Relaxed structures: CsRbGa2S4

Films of CsRbGa2S4 with (100) faces were cut to different thicknesses. Each has the bulk's composition, and bare surfaces. Indices refer to the conventional cell of the ordered crystal (C2). The in-plane lattice was held at the bulk's, and all atoms relaxed.

The (100) surface of CsRbGa2S4 (C2), 7.1 Å film, relaxed in PBE (GPAW):
16
Lattice="5.9952 0 0 0 12.0225 0 0 0 19.1053" pbc="T T F"
S 5.541 4.753 7.365
S 2.546 7.317 7.386
Cs 2.295 2.314 7.62
Rb 5.24 9.691 7.995
Ga 1.037 6.042 8.57
Ga 4.022 6.003 8.569
S 5.253 1.1 9.112
S 2.253 10.87 9.161
S 2.522 4.858 9.944
S 5.516 7.111 9.994
Ga 3.738 0.031 10.535
Ga 0.752 12.015 10.536
Rb 5.529 3.68 11.11
Cs 2.479 8.325 11.485
S 2.228 1.305 11.719
S 5.229 10.765 11.741

The (100) surface of CsRbGa2S4 (C2), 10.6 Å film, relaxed in PBE (GPAW):
24
Lattice="5.9952 0 0 0 12.0225 0 0 0 22.642" pbc="T T F"
S 0.108 4.791 6.607
S 3.114 7.418 6.794
Cs 1.779 1.991 7.765
Ga 4.576 5.973 7.853
Ga 1.58 6.068 7.852
Rb 4.805 9.908 8.217
S 3.044 4.754 9.138
S 0.057 7.132 9.272
S 4.734 1.215 9.989
S 1.735 10.857 10.013
Ga 3.183 0.105 11.321
Rb 0.185 4.361 11.321
Cs 3.183 7.586 11.321
Ga 0.185 12.003 11.321
S 4.631 10.857 12.629
S 1.631 1.215 12.653
S 0.314 7.132 13.37
S 3.322 4.754 13.504
Rb 1.561 9.908 14.425
Ga 1.789 5.973 14.789
Ga 4.786 6.068 14.79
Cs 4.587 1.991 14.877
S 3.251 7.418 15.848
S 0.262 4.791 16.035

The (100) surface of CsRbGa2S4 (C2), 14.1 Å film, relaxed in PBE (GPAW):
32
Lattice="5.9952 0 0 0 12.0225 0 0 0 26.1787" pbc="T T F"
S 5.94 4.773 6.858
S 2.948 7.38 6.985
Cs 1.964 2.037 7.664
Ga 4.406 5.969 8.083
Ga 1.414 6.066 8.084
Rb 4.893 9.882 8.151
S 2.881 4.777 9.401
S 5.882 7.127 9.506
S 4.903 1.222 9.649
S 1.897 10.857 9.648
Ga 3.356 0.087 10.978
Ga 0.368 12.003 10.984
Rb 5.912 4.22 11.238
Cs 2.891 7.71 11.448
S 1.817 1.264 12.249
S 4.81 10.806 12.222
S 0.145 7.275 13.929
S 3.148 4.795 13.957
Cs 5.066 1.698 14.731
Rb 2.045 10.231 14.941
Ga 1.594 5.991 15.195
Ga 4.601 6.098 15.201
S 0.065 4.846 16.531
S 3.054 7.233 16.529
S 2.075 1.116 16.672
S 5.077 10.788 16.778
Rb 3.064 3.871 18.028
Ga 0.548 0.054 18.094
Ga 3.551 11.98 18.096
Cs 5.993 8.049 18.515
S 5.009 1.368 19.194
S 2.017 10.785 19.321

The (100) surface of CsRbGa2S4 (C2), 17.7 Å film, relaxed in PBE (GPAW):
40
Lattice="5.9952 0 0 0 12.0225 0 0 0 29.7154" pbc="T T F"
S 0.035 4.792 6.711
S 3.04 7.413 6.888
Cs 1.871 2.006 7.703
Ga 4.5 5.973 7.953
Ga 1.505 6.07 7.953
Rb 4.862 9.911 8.187
S 2.97 4.764 9.248
S 5.974 7.128 9.377
S 1.831 10.889 9.797
S 4.834 1.238 9.85
Ga 3.283 0.09 11.156
Ga 0.291 11.992 11.157
Rb 0.053 4.307 11.285
Cs 3.026 7.684 11.326
S 4.734 10.795 12.402
S 1.737 1.195 12.49
S 3.317 4.75 13.595
S 0.317 7.257 13.61
Cs 4.774 1.686 14.858
Ga 1.777 5.945 14.858
Ga 4.774 6.049 14.858
Rb 1.777 10.266 14.858
S 0.236 4.75 16.121
S 3.237 7.257 16.106
S 1.816 1.195 17.225
S 4.815 10.795 17.313
Rb 3.5 4.307 18.431
Cs 0.528 7.684 18.39
Ga 0.27 0.09 18.56
Ga 3.263 11.992 18.558
S 4.714 1.238 19.865
S 1.723 10.889 19.918
S 3.574 7.128 20.339
S 0.584 4.764 20.467
Rb 4.687 9.911 21.528
Ga 5.049 5.973 21.763
Ga 2.048 6.07 21.763
Cs 1.682 2.006 22.013
S 0.513 7.413 22.827
S 3.518 4.792 23.005
